Lu6GaAlC2 (P4/mmm)

This crystal was modelled from Sc6GaAlC2 (P4/mmm; itself made from Sc3AlC by substitution) by replacing Sc by Lu.

The geometry is from PBEsol (GPAW, 550 eV cutoff) under symmetry constraints. Single-point runs followed with r2SCAN (VASP). Values from the machine-learned potential PET-OMat-S follow a separate relaxation.

Computing times, on virtual CPUs of a shared server
Method | k-points | One run
PBEsol (GPAW) | 7×7×3 | 2.9 min on 4 CPUs
r2SCAN (VASP) | 7×7×3 | not given
PET-OMat-S | n/a | under 1 s on 1 CPU
One run is the wall time to compute the 10-atom cell from scratch, at fixed geometry with those k-points, plus any analysis of its bands, orbitals and charges, which differs between methods.

The density of states is a broadened average over interpolated bands, and can be 20% or more from the value at the Fermi level itself. The orbitals' densities at the program's own Fermi level add up to more than the PBEsol density of states. Two such values in three are over 10% too low, and some by half. The formation energy's elemental references include diamond-cubic C.

{"space_group": "P4/mmm (No. 123)", "abc_angstrom": [4.669, 4.669, 9.339], "angles": [90, 90, 90], "sites": [["C", "2h", 0.5, 0.5, 0.2505], ["Al", "1a", 0, 0, 0], ["Lu", "1c", 0.5, 0.5, 0], ["Lu", "4i", 0, 0.5, 0.2517], ["Lu", "1d", 0.5, 0.5, 0.5], ["Ga", "1b", 0, 0, 0.5]]}

At 0 K, PET-OMat-S finds a vibration that is very soft or unstable.

Property | Method and value
Formation energy (eV/atom) | PBEsol gives −0.510, PET-OMat-S gives −0.538
Volume per atom (Å³) | PBEsol gives 20.36, PET-OMat-S gives 21.15
Bulk modulus (GPa) | PET-OMat-S gives 86
Density of states at E_F (states/eV per atom) | PBEsol gives 0.18, r2SCAN gives 0.11

It has no band gap in PBEsol, and the states at the Fermi level are mainly Lu d.